Tetragonal Co2WAl3 from first principles

Co2WAl3 was built from Co2WSi3 (P-4m2; itself made from CoSi2 by substitution) by replacing Si by Al.

How was it computed?
Structure relaxed by r2SCAN in the program VASP. Also run on that structure: the hybrid HSE06 (VASP). Relaxed separately: PBEsol (VASP) and the machine-learned potential MACE-MPA-0.

Computing times, on virtual CPUs of a shared AMD EPYC server
Method | k-points | One run
r2SCAN (VASP) | 9×9×6 | not given
r2SCAN (GPAW) | 9×9×6 | 1.7 min on 6 CPUs
PBEsol (VASP) | 9×9×6 | not given
SCAN (GPAW) | 9×9×6 | 5 min on 2 CPUs
SCAN+rVV10 (VASP) | 9×9×6 | not given
HSE06 (VASP) | 8×8×6 | not given
MACE-MPA-0 | n/a | under 1 s on 1 CPU
PBEsol+DMFT (w2dynamics) | 12×12×8 | not given
One run is the wall time to compute the 6-atom cell from scratch, at fixed geometry with those k-points, plus any analysis of its bands, orbitals and charges, which differs between methods. HSE06 (VASP) takes its exact exchange from every second k-point along each axis. DMFT's k-points and times are for primitive cells, which can have fewer atoms, and one run covers its bands and all the iterations of its loop.

The properties listed below are for a state with no moment on Co. HSE06 tends to make a metal's bands too wide and its moments too large, so a GGA is often nearer to measurement. The density of states is a broadened average over interpolated bands, and can be 20% or more from the value at the Fermi level itself.

Where are the atoms?
The crystal is tetragonal (P-4m2). Its primitive cell in extended XYZ format, in Å:
6
Lattice="-3.9804 0 0 0 -3.9804 0 0 0 5.662" pbc="T T T"
Al -1.99 -1.99 2.831
Al 0 0 0
Al 0 0 2.831
Co -1.99 0 4.332
Co 0 -1.99 1.33
W -1.99 -1.99 0

What does the calculation predict?
Property | r2SCAN | HSE06 | PBEsol | MACE-MPA-0
Formation energy (eV/atom) | −0.060 | n/a | −0.122 | −0.178
Volume per atom (Å³) | 14.95 | n/a | 14.85 | 15.17
Bulk modulus (GPa) | 153 | n/a | 154 | 143
Density of states at E_F (states/eV per atom) | 0.90 | 0.60 | 0.95 | n/a
Shear modulus (GPa) | 47 | n/a | 44 | 54
Debye temperature from elasticity (K) | 352 | n/a | 341 | 376
Highest phonon at Γ (cm⁻¹) | n/a | n/a | 353 | 337

It has no band gap in r2SCAN, and the states at the Fermi level are mainly Co d and W d. It has none in HSE06 either. RPA@r2SCAN in the program VASP has no result, as it didn't converge within the allowed steps. Dynamical mean-field theory (PBEsol+DMFT in w2dynamics; U = 7.3 eV and J = 0.88 eV on Co d) describes the paramagnet at 600 K. Such results depend on U and J. The paramagnet is a Fermi liquid. It has a mass enhancement of 1.2 and no large unscreened d moment.

What is known of its stability?
At 0 K, PBEsol finds no imaginary vibration at the zone centre.